Relaxed structures: PtPdSi2

A uniaxial stress strained PtPdSi2 along [100]. Positive strain is tensile. Indices refer to the conventional cell of the ordered crystal (P21/m). The atoms and the rest of the lattice relaxed, so that the only stress is the imposed one.

PtPdSi2 (P21/m), -0.5% uniaxial strain along [100], relaxed in PBEsol (Quantum ESPRESSO):
{"group": "P2_1/m", "cell": {"a": 5.543, "b": 3.538, "c": 5.988, "beta": 90.13}, "sites": [["Pd", "2e", 0.0024, 0.75, 0.1888], ["Pt", "2e", 0.4974, 0.25, 0.6934], ["Si", "2e", 0.1793, 0.75, 0.5795], ["Si", "2e", 0.3233, 0.25, 0.0808]]}

PtPdSi2 (P21/m), -1% uniaxial strain along [100], relaxed in PBEsol (Quantum ESPRESSO):
{"group": "P2_1/m", "cell": {"a": 5.515, "b": 3.547, "c": 5.992, "beta": 90.13}, "sites": [["Pd", "2e", 0.0026, 0.75, 0.1885], ["Pt", "2e", 0.4972, 0.25, 0.6932], ["Si", "2e", 0.1789, 0.75, 0.5798], ["Si", "2e", 0.3236, 0.25, 0.0813]]}

PtPdSi2 (P21/m), -1.5% uniaxial strain along [100], relaxed in PBEsol (Quantum ESPRESSO):
{"group": "P2_1/m", "cell": {"a": 5.487, "b": 3.556, "c": 5.997, "beta": 90.13}, "sites": [["Pd", "2e", 0.0028, 0.75, 0.1883], ["Pt", "2e", 0.497, 0.25, 0.693], ["Si", "2e", 0.1785, 0.75, 0.5801], ["Si", "2e", 0.3239, 0.25, 0.0818]]}

PtPdSi2 (P21/m), -1.5% uniaxial strain along [100], other dimensions held, relaxed in PBEsol (Quantum ESPRESSO):
{"group": "P2_1/m", "cell": {"a": 5.487, "b": 3.529, "c": 5.984, "beta": 90.12}, "sites": [["Pd", "2e", 0.0035, 0.75, 0.1879], ["Pt", "2e", 0.4964, 0.25, 0.6927], ["Si", "2e", 0.1777, 0.75, 0.5794], ["Si", "2e", 0.3241, 0.25, 0.0809]]}
